Relaxed structures from a DFT study of Cd on In's site in In2O3 (Ia-3)

They can include metastable forms and reference structures, such as a clean host or a free molecule. Learned potentials proposed many of the starting structures, and made any amorphous part.

A periodic cell (CdIn31O48, charge -1), relaxed in r2SCAN:
80
Lattice="0 0 -10.1568 0 10.1568 0 10.1568 0 0" pbc="T T T"
In 7.618 7.277 -10.145
In 2.534 7.963 -10.15
O 3.642 1.337 -9.185
O 6.491 3.732 -9.194
O 1.425 6.394 -9.195
O 8.664 8.767 -9.107
O 9.103 1.493 -8.768
O 0.973 3.643 -8.821
O 6.043 6.487 -8.81
O 4.139 8.725 -8.82
O 6.393 0.964 -8.732
O 3.735 4.105 -8.737
O 8.816 6.015 -8.728
O 1.389 9.105 -8.667
In 5.073 2.53 -7.969
In 10.146 7.621 -7.967
In 7.962 0.009 -7.624
In 2.189 5.073 -7.628
In 7.271 5.064 -7.622
In 2.879 10.143 -7.621
In 10.141 2.538 -7.279
In 5.091 7.619 -7.276
O 1.337 0.974 -6.516
O 8.806 4.113 -6.49
O 3.738 6.041 -6.511
O 6.423 9.191 -6.495
O 4.104 1.422 -6.422
O 6.04 3.648 -6.419
O 0.963 6.493 -6.427
O 9.191 8.73 -6.397
O 1.421 3.736 -6.053
O 8.724 1.338 -6.018
O 6.507 6.417 -6.044
O 3.668 8.807 -6.047
In 5.077 0 -5.081
In 10.155 -0.001 -5.081
In 2.529 2.19 -5.085
In 7.619 2.883 -5.067
In 5.077 5.078 -5.081
In 10.155 5.079 -5.081
In 2.536 7.273 -5.094
In 7.624 7.966 -5.076
O 6.486 1.349 -4.114
O 3.647 3.739 -4.118
O 8.733 6.42 -4.109
O 1.43 8.817 -4.144
O 0.963 1.426 -3.765
O 3.731 0.964 -3.666
O 9.191 3.664 -3.735
O 6.416 4.115 -3.651
O 1.348 6.044 -3.672
O 4.114 6.508 -3.742
O 6.05 8.734 -3.739
O 8.818 9.182 -3.646
In 5.063 2.537 -2.886
In 0.013 7.619 -2.882
In 7.276 0.013 -2.54
In 2.882 5.092 -2.54
In 7.966 5.083 -2.534
In 2.191 10.146 -2.538
In 0.009 2.535 -2.196
In 5.082 7.626 -2.193
O 8.766 1.052 -1.494
O 4.111 3.669 -1.351
O 1.338 4.141 -1.434
O 6.419 6.051 -1.424
O 1.051 8.664 -1.393
O 3.761 9.192 -1.429
O 6.015 1.431 -1.341
O 9.181 6.513 -1.34
O 1.492 1.39 -1.055
O 8.729 3.762 -0.967
O 3.663 6.424 -0.967
O 6.512 8.819 -0.977
Cd 0.001 0.001 -0.001
In 5.077 0 -0.003
In 7.62 2.192 -0.012
In 2.537 2.88 -0.016
In -0.001 5.078 -0.003
In 5.077 5.078 -0.003

A periodic cell (CdIn31O48, charge +1, atomic moments summing to 1.8 μB), relaxed in r2SCAN:
80
Lattice="0 0 -10.1568 0 10.1568 0 10.1568 0 0" pbc="T T T"
In 7.598 2.214 -10.155
In 2.549 2.894 -10.148
O 3.651 1.34 -9.196
O 6.501 3.746 -9.185
O 1.422 6.419 -9.187
O 8.732 8.797 -9.163
O 9.159 1.425 -8.798
O 0.962 3.653 -8.818
O 6.039 6.51 -8.82
O 4.093 8.734 -8.812
O 6.417 0.972 -8.735
O 3.735 4.112 -8.731
O 8.808 6.062 -8.738
O 1.358 9.16 -8.736
In 5.076 2.547 -7.959
In 0.002 7.599 -7.944
In 2.893 0.011 -7.609
In 2.2 5.077 -7.613
In 7.267 5.087 -7.614
In 7.941 10.153 -7.602
In 0.01 2.551 -7.265
In 5.068 7.611 -7.271
O 1.34 0.962 -6.507
O 8.817 4.116 -6.512
O 3.735 6.046 -6.502
O 6.409 9.182 -6.505
O 4.111 1.428 -6.423
O 6.045 3.656 -6.423
O 0.973 6.502 -6.413
O 9.183 8.733 -6.421
O 8.734 1.347 -6.064
O 1.427 3.736 -6.047
O 6.499 6.42 -6.049
O 3.646 8.818 -6.043
In 5.077 0 -5.081
In 10.155 -0.001 -5.081
In 2.546 2.201 -5.082
In 7.61 2.888 -5.09
In 5.077 5.078 -5.081
In 10.155 5.078 -5.082
In 2.544 7.268 -5.072
In 7.608 7.955 -5.08
O 6.509 1.338 -4.119
O 3.656 3.736 -4.113
O 8.727 6.42 -4.114
O 1.421 8.809 -4.098
O 3.744 0.974 -3.657
O 0.971 1.423 -3.74
O 9.182 3.654 -3.749
O 6.419 4.11 -3.659
O 4.109 6.5 -3.739
O 6.044 8.728 -3.739
O 8.814 9.194 -3.655
O 1.338 6.04 -3.65
In 5.086 2.545 -2.891
In 10.144 7.606 -2.897
In 2.213 0.002 -2.559
In 7.261 10.145 -2.553
In 2.888 5.069 -2.548
In 7.954 5.079 -2.55
In 10.152 2.556 -2.217
In 5.078 7.609 -2.204
O 8.796 0.995 -1.426
O 1.346 4.094 -1.425
O 6.419 6.044 -1.431
O 0.996 8.731 -1.363
O 3.738 9.185 -1.426
O 6.061 1.422 -1.35
O 4.115 3.646 -1.341
O 9.193 6.503 -1.344
O 1.422 1.358 -0.998
O 8.732 3.738 -0.975
O 3.653 6.41 -0.977
O 6.503 8.816 -0.965
In 5.077 0 -0.003
Cd 10.155 -0.001 -0.002
In 5.077 5.078 -0.003
In 10.156 5.078 -0.003
In 7.604 7.262 -0.013
In 2.556 7.941 -0.007

A periodic cell (CdIn31O48, atomic moments summing to 0.9 μB), relaxed in r2SCAN:
80
Lattice="0 0 -10.1568 0 10.1568 0 10.1568 0 0" pbc="T T T"
In 2.545 7.954 -10.154
O 3.646 1.339 -9.191
O 6.497 3.738 -9.19
O 1.425 6.405 -9.192
O 8.7 8.784 -9.137
O 9.133 1.456 -8.786
O 0.966 3.647 -8.82
O 6.043 6.499 -8.816
O 4.12 8.73 -8.817
O 6.406 0.968 -8.734
O 3.736 4.108 -8.734
O 8.813 6.041 -8.732
O 1.375 9.131 -8.698
In 5.074 2.538 -7.964
In 0 7.611 -7.956
In 7.952 0.003 -7.613
In 2.194 5.075 -7.62
In 7.27 5.076 -7.619
In 2.886 10.153 -7.616
In 10.155 2.542 -7.273
In 5.08 7.615 -7.274
O 1.338 0.968 -6.51
O 8.812 4.113 -6.502
O 3.737 6.043 -6.507
O 6.417 9.187 -6.5
O 4.107 1.424 -6.423
O 6.043 3.652 -6.421
O 0.969 6.497 -6.42
O 9.187 8.731 -6.41
O 1.424 3.736 -6.05
O 8.729 1.342 -6.042
O 6.504 6.418 -6.047
O 3.657 8.812 -6.045
In 5.077 0 -5.081
In 10.156 -0.001 -5.081
In 2.537 2.195 -5.084
In 7.614 2.886 -5.079
In 5.077 5.078 -5.082
In 10.155 5.078 -5.081
In 2.54 7.27 -5.083
In 7.616 7.961 -5.078
O 6.497 1.344 -4.117
O 3.651 3.738 -4.115
O 8.731 6.42 -4.112
O 1.425 8.813 -4.12
O 0.967 1.425 -3.751
O 3.737 0.97 -3.661
O 9.185 3.659 -3.742
O 6.417 4.112 -3.655
O 1.342 6.044 -3.659
O 4.111 6.504 -3.741
O 6.046 8.732 -3.739
O 8.816 9.188 -3.651
In 5.074 2.541 -2.888
In -0.001 7.614 -2.889
In 7.269 0.003 -2.546
In 2.884 5.08 -2.543
In 7.96 5.082 -2.542
In 2.202 10.153 -2.549
In 10.154 2.545 -2.206
In 5.08 7.618 -2.198
O 8.78 1.025 -1.463
O 1.341 4.115 -1.43
O 6.419 6.048 -1.428
O 1.022 8.7 -1.375
O 3.748 9.188 -1.428
O 6.035 1.426 -1.345
O 4.111 3.657 -1.346
O 9.188 6.508 -1.342
O 1.454 1.372 -1.024
O 8.729 3.751 -0.97
O 3.657 6.418 -0.972
O 6.508 8.817 -0.97
In 5.077 0 -0.003
Cd 10.155 0 -0.002
In 7.609 2.202 -0.007
In 2.542 2.887 -0.003
In 5.077 5.078 -0.003
In 10.155 5.078 -0.003
In 7.612 7.27 -0.002

A periodic cell (CdIn31O48, charge -1), relaxed in r2SCAN:
80
Lattice="0 0 -10.1568 0 10.1568 0 10.1568 0 0" pbc="T T T"
In 7.609 2.188 -10.155
In 5.071 5.085 -10.151
In 2.538 7.965 -10.147
In 5.072 10.143 -10.149
O 3.728 1.394 -9.265
O 6.501 3.735 -9.193
O 1.425 6.395 -9.198
O 8.698 8.813 -9.194
O 4.159 8.652 -8.884
O 9.186 1.428 -8.819
O 0.966 3.644 -8.819
O 6.059 6.487 -8.809
O 1.283 9.14 -8.788
O 6.432 0.964 -8.734
O 3.734 4.127 -8.733
O 8.819 6.042 -8.737
In 5.068 2.527 -7.963
In 0 7.621 -7.972
Cd 2.874 -0.001 -7.62
In 2.191 5.078 -7.62
In 7.274 5.078 -7.62
In 7.961 10.156 -7.62
In 0 2.535 -7.268
In 5.068 7.628 -7.278
O 1.283 1.016 -6.452
O 8.819 4.114 -6.504
O 3.735 6.028 -6.506
O 6.432 9.191 -6.505
O 4.16 1.505 -6.355
O 6.059 3.668 -6.43
O 0.966 6.511 -6.422
O 9.185 8.727 -6.421
O 8.698 1.342 -6.047
O 1.426 3.76 -6.041
O 6.502 6.42 -6.046
O 3.729 8.762 -5.976
In 5.072 0.013 -5.091
In 10.151 0.008 -5.083
In 2.538 2.19 -5.091
In 7.608 2.886 -5.082
In 0.001 5.084 -5.082
In 5.071 5.071 -5.088
In 2.55 7.279 -5.08
In 7.609 7.968 -5.085
O 6.504 1.345 -4.102
O 3.647 3.738 -4.106
O 8.727 6.422 -4.114
O 1.415 8.815 -4.117
O 0.962 1.429 -3.72
O 9.184 3.657 -3.737
O 6.416 4.111 -3.655
O 1.341 6.05 -3.655
O 4.117 6.488 -3.733
O 6.052 8.735 -3.735
O 8.811 9.191 -3.658
O 3.732 0.972 -3.638
In 5.07 2.533 -2.882
In 10.153 7.62 -2.893
In 2.189 -0.001 -2.542
In 7.268 -0.001 -2.541
In 2.883 5.078 -2.541
In 7.957 5.078 -2.542
In 10.153 2.535 -2.191
In 5.07 7.622 -2.2
O 8.811 0.964 -1.425
O 4.116 3.668 -1.35
O 1.341 4.105 -1.428
O 6.416 6.045 -1.429
O 0.962 8.726 -1.363
O 3.731 9.184 -1.444
O 6.052 1.42 -1.347
O 9.185 6.498 -1.346
O 1.415 1.34 -0.966
O 8.727 3.734 -0.971
O 3.647 6.418 -0.977
O 6.505 8.809 -0.981
In 2.549 2.877 -0.003
In 0.001 5.07 -0.002
In 7.607 7.269 -0.002
In 10.151 10.146 -0.001

A periodic cell (CdIn31O48, charge +1, atomic moments summing to 1.8 μB), relaxed in r2SCAN:
80
Lattice="0 0 -10.1568 0 10.1568 0 10.1568 0 0" pbc="T T T"
O 3.683 1.367 -9.221
O 6.506 3.751 -9.19
O 1.415 6.425 -9.189
O 8.745 8.816 -9.194
O 9.19 1.425 -8.818
O 0.964 3.663 -8.819
O 6.032 6.521 -8.823
O 4.121 8.716 -8.829
O 1.329 9.173 -8.759
O 6.424 0.971 -8.738
O 3.735 4.107 -8.736
O 8.8 6.047 -8.735
In 5.093 2.549 -7.985
In 10.142 7.602 -7.954
Cd 2.877 0.001 -7.622
In 7.966 -0.001 -7.62
In 2.189 5.078 -7.62
In 7.27 5.077 -7.62
In 10.142 2.555 -7.284
In 5.092 7.607 -7.258
O 1.329 0.983 -6.479
O 8.798 4.109 -6.504
O 3.735 6.049 -6.504
O 6.423 9.183 -6.501
O 4.119 1.436 -6.415
O 6.028 3.633 -6.415
O 0.964 6.493 -6.421
O 9.189 8.731 -6.421
O 1.416 3.731 -6.051
O 8.743 1.338 -6.046
O 6.505 6.403 -6.049
O 3.682 8.79 -6.02
In 2.523 2.207 -5.057
In 7.621 2.879 -5.073
In 5.076 5.076 -5.071
In 10.147 5.074 -5.078
In 2.522 7.258 -5.07
In 7.622 7.95 -5.08
In 5.098 10.145 -5.061
In 10.144 10.143 -5.065
O 6.505 1.339 -4.111
O 3.651 3.736 -4.111
O 8.729 6.416 -4.111
O 1.426 8.811 -4.107
O 3.741 0.968 -3.666
O 0.964 1.417 -3.739
O 9.186 3.652 -3.741
O 6.418 4.108 -3.657
O 1.334 6.041 -3.655
O 4.104 6.502 -3.739
O 6.056 8.72 -3.734
O 8.815 9.179 -3.649
In 5.08 2.545 -2.883
In 10.153 7.608 -2.882
In 2.202 0 -2.542
In 2.874 5.078 -2.542
In 7.958 5.077 -2.542
In 7.279 10.155 -2.541
In 10.152 2.546 -2.201
In 5.082 7.612 -2.198
O 8.814 0.976 -1.434
O 1.332 4.115 -1.43
O 6.419 6.048 -1.425
O 3.742 9.187 -1.42
O 6.054 1.433 -1.348
O 4.104 3.655 -1.344
O 9.186 6.504 -1.343
O 0.966 8.738 -1.345
O 1.428 1.345 -0.977
O 8.729 3.741 -0.972
O 3.652 6.418 -0.973
O 6.507 8.817 -0.969
In 5.099 0.007 -0.019
In 10.145 0.013 -0.019
In 7.624 2.204 -0.004
In 2.522 2.899 -0.013
In 5.077 5.078 -0.012
In 10.146 5.08 -0.006
In 7.622 7.276 -0.009
In 2.525 7.949 -0.026

A periodic cell (CdIn31O48, atomic moments summing to 0.9 μB), relaxed in r2SCAN:
80
Lattice="0 0 -10.1568 0 10.1568 0 10.1568 0 0" pbc="T T T"
O 3.711 1.39 -9.26
O 6.503 3.744 -9.193
O 1.415 6.421 -9.191
O 8.739 8.812 -9.194
O 9.192 1.426 -8.821
O 0.969 3.655 -8.823
O 6.037 6.518 -8.812
O 4.109 8.704 -8.837
O 1.306 9.166 -8.766
O 6.434 0.968 -8.736
O 3.734 4.13 -8.739
O 8.805 6.041 -8.735
In 5.067 2.534 -7.983
In 10.143 7.598 -7.954
In 7.966 -0.001 -7.62
In 2.194 5.078 -7.62
In 7.261 5.077 -7.62
Cd 2.843 10.152 -7.62
In 10.143 2.557 -7.286
In 5.068 7.62 -7.253
O 1.311 0.985 -6.477
O 8.806 4.115 -6.504
O 3.734 6.024 -6.499
O 6.434 9.188 -6.503
O 4.114 1.456 -6.399
O 6.041 3.64 -6.427
O 0.97 6.498 -6.418
O 9.191 8.729 -6.419
O 1.416 3.731 -6.05
O 8.742 1.342 -6.048
O 6.505 6.411 -6.045
O 3.712 8.765 -5.981
In 2.541 2.202 -5.072
In 7.614 2.88 -5.082
In 5.077 5.069 -5.083
In 10.155 5.078 -5.079
In 2.55 7.268 -5.07
In 7.613 7.958 -5.078
In 5.074 10.148 -5.083
In 10.142 10.144 -5.062
O 6.503 1.338 -4.12
O 3.653 3.736 -4.112
O 8.73 6.418 -4.111
O 1.419 8.813 -4.103
O 3.737 0.971 -3.651
O 0.967 1.424 -3.745
O 9.187 3.653 -3.742
O 6.422 4.108 -3.659
O 1.342 6.043 -3.654
O 4.12 6.486 -3.727
O 6.055 8.728 -3.729
O 8.811 9.181 -3.645
In 5.081 2.54 -2.886
In -0.001 7.609 -2.884
In 2.2 0 -2.542
In 7.267 0.001 -2.542
In 2.885 5.077 -2.541
In 7.958 5.077 -2.541
In 10.156 2.545 -2.202
In 5.079 7.617 -2.196
O 8.812 0.975 -1.436
O 6.056 1.428 -1.354
O 4.119 3.67 -1.355
O 1.341 4.111 -1.429
O 6.422 6.049 -1.424
O 3.736 9.184 -1.43
O 9.186 6.503 -1.342
O 0.965 8.732 -1.343
O 1.418 1.343 -0.982
O 8.731 3.737 -0.973
O 3.652 6.42 -0.971
O 6.5 8.819 -0.961
In 5.073 0.014 -0.003
In 10.142 0.01 -0.022
In 7.613 2.199 -0.004
In 2.55 2.887 -0.014
In 5.076 5.085 0
In 10.154 5.076 -0.004
In 7.612 7.274 0
In 2.535 7.952 -0.014

A periodic cell (CdIn63O96, charge -1), relaxed in r2SCAN:
160
Lattice="-10.1568 -10.1568 0 -10.1568 0 -10.1568 0 -10.1568 -10.1568" pbc="T T T"
In -15.234 -15.234 -20.311
O -11.621 -11.496 -19.346
O -14.266 -13.807 -18.972
O -16.575 -16.178 -18.886
In -13.035 -15.231 -17.777
In -12.358 -10.157 -17.774
In -15.233 -12.696 -17.429
In -10.155 -7.622 -17.422
O -16.575 -14.26 -16.659
O -13.901 -11.125 -16.66
O -14.247 -16.639 -16.584
O -11.133 -11.585 -16.576
O -8.871 -9.14 -16.605
O -16.151 -18.809 -16.508
O -18.883 -16.548 -16.198
O -13.808 -13.889 -16.203
O -11.621 -8.819 -16.203
In -12.696 -17.427 -15.239
In -15.236 -15.24 -15.24
In -17.77 -13.038 -15.234
In -12.695 -12.349 -15.236
In -10.161 -10.146 -15.233
In -7.616 -7.964 -15.243
O -13.797 -18.967 -14.257
O -16.661 -16.569 -14.258
O -11.58 -13.893 -14.265
O -8.737 -11.498 -14.261
O -13.816 -8.815 -14.264
O -11.121 -16.658 -13.894
O -16.199 -13.808 -13.899
O -14.266 -11.581 -13.896
O -9.188 -8.729 -13.868
O -11.126 -6.502 -13.892
O -13.893 -16.202 -13.81
O -18.97 -14.263 -13.809
O -8.813 -14.266 -13.809
O -11.5 -11.125 -13.809
O -6.416 -9.186 -13.788
In -15.236 -17.775 -13.042
In -10.155 -12.693 -13.041
In -17.426 -15.236 -12.697
In -12.351 -15.236 -12.696
In -13.039 -10.157 -12.694
In -7.961 -10.155 -12.695
In -2.883 -10.158 -12.696
In -12.351 -5.079 -12.696
In -10.155 -17.776 -12.351
In -15.237 -12.694 -12.35
In -5.079 -12.694 -12.358
In -10.156 -7.619 -12.345
O -11.5 -19.345 -11.583
O -8.813 -16.204 -11.582
O -13.893 -14.268 -11.581
O -16.573 -11.127 -11.603
O -6.421 -11.128 -11.578
O -11.493 -9.191 -11.577
O -8.813 -6.049 -11.583
O -11.121 -13.813 -11.498
O -19.345 -11.584 -11.525
O -9.187 -11.583 -11.494
O -14.254 -8.735 -11.504
O -4.111 -8.731 -11.495
O -6.043 -6.506 -11.493
O -11.126 -3.656 -11.501
O -11.581 -16.578 -11.127
O -16.662 -13.901 -11.135
O -6.502 -13.89 -11.124
O -13.798 -11.503 -11.133
O -3.66 -11.499 -11.128
O -8.728 -8.818 -11.113
O -11.582 -6.422 -11.124
In -7.606 -17.434 -10.156
In -10.152 -15.239 -10.155
In -12.695 -13.043 -10.154
In -7.614 -12.352 -10.155
In -10.152 -10.158 -10.155
In -5.079 -10.157 -10.159
In -12.698 -7.965 -10.153
In -2.539 -7.964 -10.155
In -7.614 -7.275 -10.157
In -10.154 -5.082 -10.158
In -5.08 -5.073 -10.152
In -12.7 -2.884 -10.16
In -10.162 -0.011 -10.159
In -17.773 -12.349 -10.149
In -15.234 -10.168 -10.145
O -16.575 -8.758 -9.261
O -8.731 -13.891 -9.19
O -11.572 -11.503 -9.19
O -6.503 -8.818 -9.188
O -13.805 -6.415 -9.19
O -3.651 -6.423 -9.188
O -8.725 -3.765 -9.195
O -16.153 -11.662 -8.883
O -9.187 -16.66 -8.815
O -14.247 -13.829 -8.807
O -6.044 -11.583 -8.814
O -11.112 -8.733 -8.815
O -0.977 -8.73 -8.816
O -9.186 -6.512 -8.816
O -8.872 -1.018 -8.787
O -11.489 -14.27 -8.729
O -8.809 -11.126 -8.73
O -13.868 -9.191 -8.73
O -3.745 -9.19 -8.732
O -6.418 -6.054 -8.733
O -11.497 -4.111 -8.737
In -10.152 -12.696 -7.962
In -15.239 -7.625 -7.958
In -5.076 -7.618 -7.963
In -10.155 -2.536 -7.97
In -7.961 -15.232 -7.617
Cd -17.439 -10.157 -7.617
In -12.341 -10.157 -7.617
In -7.269 -10.157 -7.618
In -7.961 -5.08 -7.619
In -2.879 -5.08 -7.614
In -10.152 -7.618 -7.273
In -5.084 -2.531 -7.275
O -13.868 -11.123 -6.505
O -8.81 -9.189 -6.505
O -11.489 -6.045 -6.505
O -1.341 -6.046 -6.499
O -6.419 -4.135 -6.505
O -9.186 -13.801 -6.418
O -11.112 -11.582 -6.42
O -6.045 -8.732 -6.421
O -4.11 -6.506 -6.42
O -9.187 -3.653 -6.419
O -6.503 -11.495 -6.048
O -11.573 -8.811 -6.045
O -8.731 -6.423 -6.046
O -3.649 -3.741 -6.044
O -6.419 -1.399 -5.971
In -10.154 -15.232 -5.078
In -12.698 -12.348 -5.082
In -10.152 -10.156 -5.081
In -5.078 -10.156 -5.076
In -15.234 -10.145 -5.089
In -7.615 -7.962 -5.079
In -2.544 -7.273 -5.077
In -10.152 -5.075 -5.08
In -5.078 -5.08 -5.081
In -7.605 -2.88 -5.077
O -8.728 -11.494 -4.123
O -6.502 -6.425 -4.112
O -1.425 -3.735 -4.112
O -11.494 -11.122 -3.658
O -6.421 -9.186 -3.657
O -9.188 -8.729 -3.741
O -3.736 -6.047 -3.653
O -6.04 -3.672 -3.726
O -4.098 -1.421 -3.731
In -10.156 -12.694 -2.89
In -5.077 -7.62 -2.877
In -7.961 -10.159 -2.54
In -7.271 -5.08 -2.539
O -6.04 -6.487 -1.352
O -3.736 -4.11 -1.426
O -8.738 -8.815 -0.974

A periodic cell (CdIn63O96, charge +1, atomic moments summing to 1.8 μB), relaxed in r2SCAN:
160
Lattice="-10.1568 -10.1568 0 -10.1568 0 -10.1568 0 -10.1568 -10.1568" pbc="T T T"
O -11.57 -11.498 -19.344
O -14.263 -13.813 -18.978
O -16.575 -16.211 -18.895
In -13.037 -15.236 -17.78
In -12.352 -10.156 -17.774
In -15.239 -12.699 -17.441
In -10.166 -7.602 -17.442
O -16.577 -14.272 -16.666
O -13.891 -11.136 -16.666
O -16.189 -18.866 -16.566
O -14.279 -16.682 -16.578
O -11.123 -11.583 -16.577
O -8.832 -9.169 -16.635
O -18.891 -16.578 -16.21
O -13.813 -13.909 -16.214
O -11.568 -8.815 -16.204
In -12.694 -17.439 -15.23
In -15.24 -15.236 -15.237
In -10.166 -15.239 -15.233
In -17.776 -13.038 -15.237
In -12.7 -12.363 -15.24
In -10.169 -10.167 -15.226
In -5.062 -10.16 -15.213
In -7.631 -7.948 -15.216
O -13.812 -18.974 -14.256
O -16.661 -16.577 -14.266
O -11.587 -13.897 -14.266
O -8.734 -11.501 -14.274
O -13.805 -8.819 -14.274
O -11.132 -16.66 -13.893
O -16.208 -13.816 -13.896
O -14.264 -11.585 -13.897
O -9.19 -8.739 -13.899
O -11.119 -6.505 -13.898
O -13.901 -16.207 -13.817
O -18.973 -14.263 -13.809
O -8.819 -14.268 -13.808
O -11.499 -11.132 -13.814
O -6.424 -9.184 -13.82
In -15.235 -17.772 -13.031
In -10.161 -12.7 -13.036
In -17.438 -15.236 -12.697
In -12.363 -15.236 -12.696
In -13.036 -10.156 -12.704
In -7.958 -10.165 -12.698
In -2.878 -10.158 -12.686
In -12.349 -5.079 -12.696
In -10.16 -17.768 -12.355
In -15.238 -12.698 -12.361
In -10.157 -7.617 -12.354
In -5.076 -12.696 -12.349
O -11.499 -19.336 -11.576
O -8.819 -16.201 -11.585
O -13.904 -14.264 -11.576
O -16.583 -11.13 -11.569
O -6.413 -11.123 -11.587
O -11.495 -9.191 -11.589
O -8.817 -6.049 -11.582
O -11.133 -13.812 -11.499
O -19.349 -11.572 -11.491
O -9.186 -11.584 -11.503
O -14.259 -8.727 -11.504
O -4.107 -8.727 -11.493
O -6.052 -6.5 -11.496
O -11.119 -3.653 -11.495
O -11.587 -16.573 -11.125
O -16.665 -13.893 -11.126
O -6.503 -13.895 -11.128
O -13.817 -11.497 -11.133
O -3.649 -11.495 -11.118
O -8.729 -8.816 -11.137
O -11.581 -6.42 -11.128
In -10.17 -20.301 -10.164
In -7.626 -17.42 -10.169
In -10.164 -15.231 -10.158
In -12.695 -13.033 -10.163
In -17.791 -12.365 -10.175
In -7.617 -12.353 -10.159
In -15.222 -10.151 -10.177
In -10.154 -10.159 -10.161
In -5.077 -10.152 -10.153
In -12.685 -7.964 -10.16
In -2.544 -7.949 -10.152
In -7.621 -7.276 -10.155
In -10.157 -5.082 -10.159
In -5.086 -5.077 -10.156
In -12.691 -2.882 -10.161
O -8.736 -13.894 -9.192
O -11.583 -11.497 -9.19
O -16.624 -8.792 -9.225
O -6.501 -8.81 -9.185
O -13.803 -6.418 -9.191
O -3.658 -6.403 -9.18
O -8.735 -3.735 -9.181
O -9.186 -16.657 -8.821
O -14.283 -13.787 -8.814
O -16.193 -11.603 -8.82
O -6.046 -11.58 -8.822
O -11.122 -8.733 -8.819
O -0.969 -8.73 -8.814
O -9.19 -6.5 -8.813
O -8.831 -0.986 -8.759
O -11.511 -14.263 -8.732
O -8.816 -11.127 -8.736
O -13.892 -9.196 -8.738
O -3.734 -9.177 -8.726
O -6.423 -6.042 -8.725
O -11.496 -4.109 -8.733
In -10.158 -12.694 -7.962
In -15.22 -7.615 -7.989
In -5.082 -7.615 -7.952
In -10.166 -2.553 -7.951
In -7.963 -15.23 -7.624
Cd -17.441 -10.157 -7.614
In -12.345 -10.157 -7.617
In -7.276 -10.157 -7.619
In -7.965 -5.082 -7.612
In -2.882 -5.075 -7.611
In -10.157 -7.623 -7.275
In -5.061 -2.542 -7.242
O -13.891 -11.116 -6.496
O -8.816 -9.189 -6.5
O -11.51 -6.053 -6.505
O -1.34 -6.048 -6.504
O -6.42 -4.103 -6.498
O -9.188 -13.813 -6.422
O -11.12 -11.582 -6.416
O -6.049 -8.735 -6.415
O -4.107 -6.499 -6.415
O -9.188 -3.656 -6.414
O -6.502 -11.504 -6.052
O -11.583 -8.82 -6.045
O -8.739 -6.42 -6.044
O -3.646 -3.738 -6.041
O -6.466 -1.367 -6.006
In -10.156 -15.231 -5.077
In -12.683 -12.349 -5.074
In -10.153 -10.156 -5.074
In -5.077 -10.162 -5.083
In -7.618 -7.962 -5.077
In -2.536 -7.274 -5.076
In -5.075 -5.08 -5.071
In -7.627 -2.894 -5.066
O -8.727 -11.496 -4.098
O -6.503 -6.419 -4.111
O -1.423 -3.736 -4.106
O -9.186 -8.728 -3.732
O -3.734 -6.049 -3.652
O -6.047 -3.653 -3.738
O -4.101 -1.429 -3.731
O -11.493 -11.121 -3.645
O -6.414 -9.191 -3.648
In -10.157 -12.696 -2.881
In -5.075 -7.617 -2.887
In -7.959 -10.149 -2.537
In -7.272 -5.079 -2.541
O -3.733 -4.107 -1.428
O -6.047 -6.506 -1.343
O -8.735 -8.812 -0.961
In -5.075 -5.076 -0.008

A periodic cell (CdIn31O48, charge +1, net moment 2 μB), relaxed in HSE06:
80
Lattice="0 0 -10.1568 0 10.1568 0 10.1568 0 0" pbc="T T T"
O 3.699 1.354 -9.199
O 6.51 3.76 -9.199
O 1.41 6.417 -9.19
O 8.745 8.815 -9.189
O 9.189 1.423 -8.814
O 0.967 3.664 -8.815
O 6.02 6.533 -8.815
O 4.114 8.711 -8.817
O 1.348 9.159 -8.77
O 6.428 0.973 -8.746
O 3.733 4.107 -8.746
O 8.797 6.054 -8.739
In 5.107 2.566 -8.023
In 10.15 7.606 -7.961
In 7.972 -0.001 -7.62
In 2.19 5.078 -7.62
In 7.274 5.078 -7.62
Cd 2.854 10.155 -7.621
In 10.149 2.549 -7.279
In 5.106 7.591 -7.22
O 1.351 0.996 -6.47
O 8.796 4.102 -6.502
O 3.733 6.05 -6.495
O 6.427 9.182 -6.493
O 4.115 1.445 -6.423
O 6.018 3.621 -6.425
O 0.967 6.491 -6.425
O 9.189 8.732 -6.426
O 8.746 1.34 -6.051
O 1.41 3.738 -6.05
O 6.51 6.395 -6.042
O 3.698 8.804 -6.039
In 7.621 2.875 -5.078
In 5.071 5.066 -5.072
In 10.145 5.076 -5.08
In 2.522 7.26 -5.078
In 7.634 7.952 -5.079
In 10.154 10.146 -5.076
In 2.483 2.214 -5.033
In 5.102 10.123 -5.043
O 6.493 1.333 -4.116
O 3.649 3.727 -4.11
O 8.733 6.416 -4.108
O 1.429 8.81 -4.113
O 3.733 0.97 -3.683
O 0.956 1.41 -3.721
O 9.182 3.653 -3.738
O 6.419 4.101 -3.665
O 1.34 6.044 -3.661
O 4.103 6.497 -3.738
O 6.064 8.718 -3.725
O 8.818 9.183 -3.661
In 5.078 2.545 -2.888
In 10.152 7.609 -2.892
In 2.195 -0.001 -2.541
In 7.29 -0.001 -2.541
In 2.876 5.077 -2.542
In 7.957 5.077 -2.541
In 10.152 2.546 -2.191
In 5.077 7.611 -2.195
O 8.818 0.973 -1.422
O 6.064 1.436 -1.357
O 1.34 4.11 -1.422
O 6.419 6.054 -1.419
O 0.957 8.745 -1.362
O 3.734 9.186 -1.402
O 4.104 3.658 -1.345
O 9.182 6.502 -1.346
O 1.43 1.345 -0.971
O 8.732 3.74 -0.975
O 3.648 6.428 -0.974
O 6.493 8.822 -0.967
In 5.101 0.031 -0.038
In 10.154 0.009 -0.007
In 7.634 2.203 -0.004
In 2.523 2.896 -0.005
In 5.071 5.09 -0.012
In 10.146 5.079 -0.004
In 7.621 7.279 -0.006
In 2.485 7.942 -0.048
